Ca2CdPBi (Cmc21)

Ca2CdPBi was built from Ca2CdSbBi (Cmc21) by replacing Sb by P.

Method
We optimised the atoms and lattice with plane-wave HSE06 in VASP, keeping the symmetry. For comparison we relaxed it with r2SCAN (VASP), the machine-learned potential MACE-MPA-0 and PBEsol (VASP).

Computing times, on virtual CPUs of a shared Intel Xeon server
Method | k-points | One run
HSE06 (VASP) | 3×2×3 | 6.1 min on 8 CPUs
PBEsol (VASP) | 5×4×5 | 3.8 min on 1 CPU
r2SCAN (VASP) | 5×4×5 | 3.9 min on 2 CPUs
MACE-MPA-0 | n/a | under 1 s on 1 CPU
One run is the wall time to compute the 10-atom cell from scratch, at fixed geometry with those k-points, plus any analysis of its bands, orbitals and charges, which differs between methods. Semilocal runs correct the energies, forces and stresses of HSE06 (VASP) for a coarse k-mesh, and a single run's time leaves them out.

Spin-orbit coupling is left out of the properties listed below, though the crystal holds Bi. The formation energy's elemental references include orthorhombic P. The HSE06 k-mesh is coarse, which can put its gap about 0.1 eV off.

Structure
The crystal is orthorhombic (Cmc21). Its primitive cell in extended XYZ format, in Å:
10
Lattice="4.429 0 0 0 0 7.0033 2.2145 -8.7727 0" pbc="T T T"
Ca 2.215 -8.394 3.539
Ca 4.429 -0.379 0.038
Ca 2.215 -5.577 5.616
Ca 4.429 -3.195 2.114
Cd 2.215 -1.679 4.636
Cd 4.429 -7.094 1.134
P 2.215 -1.001 2.042
P 4.429 -7.772 5.544
Bi 2.215 -5.57 2.116
Bi 4.429 -3.203 5.617

Stability
At 0 K, MACE-MPA-0 finds no imaginary vibration in a supercell of 80 atoms.

Properties
Property | HSE06 | r2SCAN | MACE-MPA-0 | PBEsol
Band gap (eV) | 0.79 | 0.52 | n/a | 0.03
Formation energy (eV/atom) | −0.846 | −0.914 | −0.765 | −0.786
Volume per atom (Å³) | 27.21 | 27.14 | 27.49 | 26.15
Bulk modulus (GPa) | n/a | n/a | 41 | n/a
Harmonic-mean electron mass (m_e) | n/a | 0.381 | n/a | n/a
Harmonic-mean hole mass (m_e) | n/a | 0.15 | n/a | n/a

In HSE06 the gap is indirect; the valence edge is mainly Bi p.